Relaxed structures: Mg2CdHgTe4

In Mg2CdHgTe4, one Te atom in 16 was replaced by I or Bi. All runs used one cell of 32 atoms, in which the atoms and the lattice relaxed.

Mg2CdHgTe4 (I-4), relaxed in PBEsol:
{"group": "I-4", "cell": {"a": 6.496, "c": 12.844}, "sites": [["Cd", "2d", 0, 0.5, 0.75], ["Hg", "2a", 0, 0, 0], ["Mg", "2b", 0, 0, 0.5], ["Mg", "2c", 0, 0.5, 0.25], ["Te", "8g", 0.2463, 0.2493, 0.3745]]}

I substituting for Te in Mg2CdHgTe4 (I-4), 1 in 16, relaxed in PBEsol:
32
Lattice="-6.5419 -6.5363 0.0019 6.532 -6.5265 -0.0011 6.534 0.0041 12.904" pbc="T T T"
Mg 3.271 -9.793 0.041
Hg 0.005 -6.547 0.043
Hg 0.011 -13.027 0.074
Te -1.665 -4.899 1.641
Te 4.847 -4.846 1.608
Te 1.7 -1.675 1.582
Te 1.675 -8.178 1.661
Cd -0.023 -9.799 3.219
Mg -3.276 -6.564 3.203
Mg 3.292 -6.507 3.221
Cd 0.033 -3.276 3.183
Te 1.534 -11.559 4.779
Te -1.617 -8.118 4.844
Te 5.029 -8.054 4.771
Te 1.618 -4.932 4.834
Hg 3.002 -9.522 6.071
Hg 3.317 -3.303 6.401
Mg 0.047 -6.564 6.452
Mg 6.524 -6.511 6.516
Te 8.15 -8.202 8.032
I 4.904 -11.46 8.118
Te 1.579 -8.123 8.139
Te 4.915 -4.898 8.097
Mg 6.602 -9.773 9.732
Cd 3.268 -6.511 9.708
Mg 6.513 -3.26 9.679
Cd 9.638 -6.733 9.871
Te 4.914 -8.187 11.257
Te 1.658 -4.865 11.322
Te 8.159 -4.859 11.282
Te 4.931 -1.672 11.349
Mg 3.285 -9.791 12.844

Bi substituting for Te in Mg2CdHgTe4 (I-4), 1 in 16, spin-polarized, relaxed in PBEsol:
32
Lattice="-6.4605 -6.4619 0.0008 6.4497 -6.4511 0.0043 6.4588 0.0001 13.0703" pbc="T T T"
Hg -0.061 -6.407 0.05
Mg 3.228 -9.697 0.057
Te 1.606 -8.057 1.627
Te 4.802 -4.831 1.588
Te 1.631 -1.613 1.621
Te -1.658 -4.817 1.724
Cd -0.03 -9.692 3.224
Mg 3.227 -6.441 3.223
Mg -3.291 -6.452 3.283
Cd -0.01 -3.16 3.291
Te 1.631 -4.834 4.849
Te 1.564 -11.29 4.893
Te -1.655 -8.077 4.854
Te 4.792 -8.017 4.897
Mg 0.053 -6.522 6.39
Mg 6.432 -6.447 6.507
Hg 3.244 -3.255 6.544
Hg 3.389 -9.877 6.574
Te 1.615 -8.098 8.112
Te 8.043 -8.055 8.156
Te 4.87 -4.849 8.183
Bi 5.001 -11.376 8.292
Cd 3.189 -6.459 9.758
Mg 6.456 -3.191 9.774
Cd 9.646 -6.458 9.868
Mg 6.529 -9.577 9.956
Te 8.014 -4.808 11.441
Te 4.82 -1.675 11.449
Te 4.794 -8.036 11.459
Te 1.653 -4.834 11.467
Mg 9.659 -3.226 13.045
Hg 6.445 -0.018 13.048
